Relaxed structures: W3MoC4

One point defect at a time was put into W3MoC4: C vacancy (next to 3 Mo and 3 W); Mo vacancy. The perfect cell has 32 atoms. Its lattice was held, and the atoms relaxed.

W3MoC4 (P-6m2), relaxed in optPBE-vdW (VASP):
{"group": "P-6m2", "cell": {"a": 2.932, "c": 11.419}, "sites": [["C", "2i", "2/3", "1/3", 0.1247], ["C", "2i", "2/3", "1/3", 0.3748], ["Mo", "1a", 0, 0, 0], ["W", "1b", 0, 0, 0.5], ["W", "2g", 0, 0, 0.2494]]}

A neutral C vacancy (next to 3 Mo and 3 W) in W3MoC4 (P-6m2), 32-atom cell, relaxed in r2SCAN (our DFT code):
{"group": "P3m1", "cell": {"a": 5.824, "c": 11.326}, "sites": [["C", "1a", 0, 0, 0.1245], ["C", "1a", 0, 0, 0.3749], ["C", "1a", 0, 0, 0.6248], ["C", "3d", 0.0001, 0.5, 0.3748], ["C", "3d", 0.5009, 0.0019, 0.8749], ["C", "3d", 0.5011, 0.0021, 0.6257], ["C", "3d", 0.5013, 0.0025, 0.1244], ["Mo", "1b", "1/3", "2/3", 0.9996], ["Mo", "3d", 0.3324, 0.1662, 0.0027], ["W", "1b", "1/3", "2/3", 0.2506], ["W", "1b", "1/3", "2/3", 0.4991], ["W", "1b", "1/3", "2/3", 0.7509], ["W", "3d", 0.3323, 0.1661, 0.4998], ["W", "3d", 0.3323, 0.1662, 0.7478], ["W", "3d", 0.3324, 0.1662, 0.2499]]}

A neutral C vacancy (next to 3 Mo and 3 W) in W3MoC4 (P-6m2), 32-atom cell, relaxed in PBEsol (our DFT code):
{"group": "P3m1", "cell": {"a": 5.793, "c": 11.29}, "sites": [["C", "1a", 0, 0, 0.1239], ["C", "1a", 0, 0, 0.3748], ["C", "1a", 0, 0, 0.6251], ["C", "3d", 0.5, 0, 0.3747], ["C", "3d", 0.501, 0.0019, 0.8753], ["C", "3d", 0.5011, 0.0022, 0.6258], ["C", "3d", 0.5013, 0.0026, 0.1241], ["Mo", "1b", "1/3", "2/3", 0.9997], ["Mo", "3d", 0.3323, 0.1661, 0.0024], ["W", "1b", "1/3", "2/3", 0.2504], ["W", "1b", "1/3", "2/3", 0.4992], ["W", "1b", "1/3", "2/3", 0.751], ["W", "3d", 0.3321, 0.1661, 0.7483], ["W", "3d", 0.3323, 0.1662, 0.4999], ["W", "3d", 0.3324, 0.1662, 0.2497]]}

A neutral C vacancy (next to 3 Mo and 3 W) in W3MoC4 (P-6m2), 32-atom cell, relaxed in optPBE-vdW (VASP):
{"group": "P3m1", "cell": {"a": 5.864, "c": 11.419}, "sites": [["C", "1a", 0, 0, 0.1241], ["C", "1a", 0, 0, 0.3748], ["C", "1a", 0, 0, 0.6249], ["C", "3d", 0.5, 0, 0.3748], ["C", "3d", 0.5009, 0.0018, 0.8752], ["C", "3d", 0.501, 0.002, 0.6258], ["C", "3d", 0.5012, 0.0024, 0.1241], ["Mo", "1b", "1/3", "2/3", 0.9997], ["Mo", "3d", 0.3321, 0.1661, 0.0025], ["W", "1b", "1/3", "2/3", 0.2504], ["W", "1b", "1/3", "2/3", 0.4991], ["W", "1b", "1/3", "2/3", 0.751], ["W", "3d", 0.3319, 0.1659, 0.7482], ["W", "3d", 0.3323, 0.1662, 0.4999], ["W", "3d", 0.3324, 0.1662, 0.2497]]}

A neutral Mo vacancy in W3MoC4 (P-6m2), 32-atom cell, relaxed in r2SCAN (our DFT code):
{"group": "P-6m2", "cell": {"a": 5.824, "c": 11.326}, "sites": [["C", "2h", "1/3", "2/3", 0.1225], ["C", "2h", "1/3", "2/3", 0.3777], ["C", "6n", 0.317, 0.1585, 0.1285], ["C", "6n", 0.3347, 0.1673, 0.3734], ["Mo", "3j", 0.1623, 0.3246, 0], ["W", "1f", "2/3", "1/3", 0.5], ["W", "2i", "2/3", "1/3", 0.2409], ["W", "3k", 0.167, 0.3339, 0.5], ["W", "6n", 0.1667, 0.3334, 0.2484]]}

A neutral Mo vacancy in W3MoC4 (P-6m2), 32-atom cell, relaxed in PBEsol (our DFT code):
{"group": "P-6m2", "cell": {"a": 5.793, "c": 11.29}, "sites": [["C", "2h", "1/3", "2/3", 0.1223], ["C", "2h", "1/3", "2/3", 0.3775], ["C", "6n", 0.3168, 0.1584, 0.1278], ["C", "6n", 0.3349, 0.1675, 0.3733], ["Mo", "3j", 0.1626, 0.3252, 0], ["W", "1f", "2/3", "1/3", 0.5], ["W", "2i", "2/3", "1/3", 0.2411], ["W", "3k", 0.1669, 0.3338, 0.5], ["W", "6n", 0.1668, 0.3335, 0.2484]]}

A neutral Mo vacancy in W3MoC4 (P-6m2), 32-atom cell, relaxed in optPBE-vdW (VASP):
{"group": "P-6m2", "cell": {"a": 5.864, "c": 11.419}, "sites": [["C", "2h", "1/3", "2/3", 0.1224], ["C", "2h", "1/3", "2/3", 0.3776], ["C", "6n", 0.3175, 0.1588, 0.1279], ["C", "6n", 0.3347, 0.1673, 0.3734], ["Mo", "3j", 0.1625, 0.3251, 0], ["W", "1f", "2/3", "1/3", 0.5], ["W", "2i", "2/3", "1/3", 0.2408], ["W", "3k", 0.1669, 0.3338, 0.5], ["W", "6n", 0.1667, 0.3334, 0.2483]]}
